Cr3SbF12 (Im-3m)

The starting structure is that of Cu3SbF12 (Im-3m), with Cu replaced by Cr.

Method
VASP relaxed the atoms and the lattice in PBE+U, with PBE PAW potentials (F, Cr_pv, Sb), a 520 eV cutoff, Gaussian smearing of 0.05 eV, U = 3.7 eV on Cr d and 4×4×4 k-points along the computed cell's own vectors. r2SCAN was run once at that geometry, with no U, from the same starting spins. Its potential for Cr has the 3p shell in the core. The spins are collinear and spin–orbit coupling is left out, so no moment has an orbital part. An atom's moment is the part within a sphere round it, so the atoms' moments needn't add up to the cell's. In a test, such moments on V to Ni lay typically 0.2 to 0.4 μB from measured ordered moments. In a test, a search of spin orders like the one below ended with antiparallel spins for three in four known antiferromagnets, and with parallel ones for seven in eight ferromagnets.

Computing times, on virtual CPUs of a shared Intel Xeon server
Method | k-points | Work | Runs | Total CPU time
PBE+U (VASP) | 4×4×4 | 1 cell of 16 atoms, relaxed | 5 | 56 min
r2SCAN (VASP) | 4×4×4 | 1 cell of 16 atoms, fixed geometry | 1 | 60 min
A total includes any relaxation, mostly from another method's geometry, and further runs for band edges, spin states, other properties or references, whose cells and meshes can differ.

A machine-learned potential finds that the relaxed structure, once disturbed, distorts and gains about 15 meV per atom or more. The PBE+U formation energy is against the pure elements, each relaxed by the same method but with no U on Cr. It includes the fitted corrections of Wang et al. (2021) that the Materials Project uses: −0.462 eV for each F and −1.999 eV for each Cr. In a test on known compounds, such values lay typically 0.05 eV per atom from measured enthalpies, and over 0.18 in one case of ten. It doesn't show whether the crystal is stable against other compounds.

Results
Net spin moment of the 16-atom cell: PBE+U gives 3.00 μB, r2SCAN gives 3.00 μB
Formation energy: PBE+U gives −2.901 eV/atom
Volume: PBE+U gives 16.27 Å³ per atom

In PBE+U the state given has antiparallel spins that don't cancel, and a gap at the computed k-points. Its spins started with sizes of 4 μB on Cr. The crystal was first relaxed from a start with parallel spins, and one other pattern of signs was then tried at that geometry. That lay 16 meV per atom of Cr below the first state, so it was relaxed in its turn and is the one given. The first had parallel spins, with a net moment of 9.00 μB for this cell. An order that wasn't tried may lie lower. The relaxation kept the symmetry of the atoms and their starting spins. Any distortions of under 0.02 Å were then averaged out.

Structure
The crystal is cubic (Im-3m). Its 16-atom cell in fractional coordinates:
a, b, c = 6.967, 6.967, 6.967 Å; α, β, γ = 109.47°, 109.47°, 109.47°
F 0.25 0.5 0.75
F 0.2642 0.2642 0
F 0 0.7358 0.7358
F 0 0.2642 0.2642
F 0.2642 0 0.2642
F 0.7358 0.7358 0
F 0.7358 0 0.7358
F 0.75 0.5 0.25
F 0.5 0.75 0.25
F 0.5 0.25 0.75
F 0.75 0.25 0.5
F 0.25 0.75 0.5
Cr 0.5 0.5 0
Cr 0 0.5 0.5
Cr 0.5 0 0.5
Sb 0 0 0

Spin moments in μB, in the same order of atoms:
PBE+U: 0.01 0.00 0.00 0.00 0.00 0.00 0.00 0.01 0.00 0.00 0.00 0.00 2.92 2.92 −2.93 −0.01
r2SCAN: 0.02 0.01 0.01 0.01 −0.01 0.01 −0.01 0.02 0.00 0.00 0.00 0.00 2.88 2.88 −2.88 −0.01